Relaxed structures: RhPt6Au

In RhPt6Au, one Au atom in 4 was replaced by Zn or Hg. All runs used one cell of 32 atoms, in which the atoms and the lattice relaxed.

RhPt6Au (P4/mmm), relaxed in r2SCAN (VASP):
{"group": "P4/mmm", "cell": {"a": 3.962, "c": 7.848}, "sites": [["Au", "1b", 0, 0, 0.5], ["Pt", "1c", 0.5, 0.5, 0], ["Pt", "1d", 0.5, 0.5, 0.5], ["Pt", "4i", 0, 0.5, 0.2428], ["Rh", "1a", 0, 0, 0]]}

RhPt6Au (P4/mmm), relaxed in PBEsol (VASP):
{"group": "P4/mmm", "cell": {"a": 3.929, "c": 7.803}, "sites": [["Au", "1b", 0, 0, 0.5], ["Pt", "1c", 0.5, 0.5, 0], ["Pt", "1d", 0.5, 0.5, 0.5], ["Pt", "4i", 0, 0.5, 0.2433], ["Rh", "1a", 0, 0, 0]]}

Zn substituting for Au in RhPt6Au (P4/mmm), 1 in 4, relaxed in r2SCAN (VASP):
{"group": "I4/mmm", "cell": {"a": 7.892, "c": 15.694}, "sites": [["Au", "2b", 0, 0, 0.5], ["Au", "4c", 0, 0.5, 0], ["Pt", "8f", 0.25, 0.25, 0.25], ["Pt", "8h", 0.2441, 0.2441, 0], ["Pt", "16n", 0, 0.2461, 0.1274], ["Pt", "16n", 0, 0.2512, 0.3723], ["Rh", "4d", 0, 0.5, 0.25], ["Rh", "4e", 0, 0, 0.2514], ["Zn", "2a", 0, 0, 0]]}

Zn substituting for Au in RhPt6Au (P4/mmm), 1 in 4, relaxed in PBEsol (VASP):
{"group": "I4/mmm", "cell": {"a": 7.831, "c": 15.598}, "sites": [["Au", "2b", 0, 0, 0.5], ["Au", "4c", 0, 0.5, 0], ["Pt", "8f", 0.25, 0.25, 0.25], ["Pt", "8h", 0.2445, 0.2445, 0], ["Pt", "16n", 0, 0.2464, 0.1273], ["Pt", "16n", 0, 0.2511, 0.3725], ["Rh", "4d", 0, 0.5, 0.25], ["Rh", "4e", 0, 0, 0.2512], ["Zn", "2a", 0, 0, 0]]}

Hg substituting for Au in RhPt6Au (P4/mmm), 1 in 4, relaxed in r2SCAN (VASP):
{"group": "I4/mmm", "cell": {"a": 7.929, "c": 15.752}, "sites": [["Au", "2b", 0, 0, 0.5], ["Au", "4c", 0, 0.5, 0], ["Hg", "2a", 0, 0, 0], ["Pt", "8f", 0.25, 0.25, 0.25], ["Pt", "8h", 0.2491, 0.2491, 0.5], ["Pt", "16n", 0, 0.2499, 0.3712], ["Pt", "16n", 0, 0.2512, 0.1295], ["Rh", "4d", 0, 0.5, 0.25], ["Rh", "4e", 0, 0, 0.2501]]}

Hg substituting for Au in RhPt6Au (P4/mmm), 1 in 4, relaxed in PBEsol (VASP):
{"group": "I4/mmm", "cell": {"a": 7.864, "c": 15.659}, "sites": [["Au", "2b", 0, 0, 0.5], ["Au", "4c", 0, 0.5, 0], ["Hg", "2a", 0, 0, 0], ["Pt", "8f", 0.25, 0.25, 0.25], ["Pt", "8h", 0.2491, 0.2491, 0.5], ["Pt", "16n", 0, 0.2499, 0.3715], ["Pt", "16n", 0, 0.2512, 0.1292], ["Rh", "4d", 0, 0.5, 0.25], ["Rh", "4e", 0, 0, 0.2501]]}
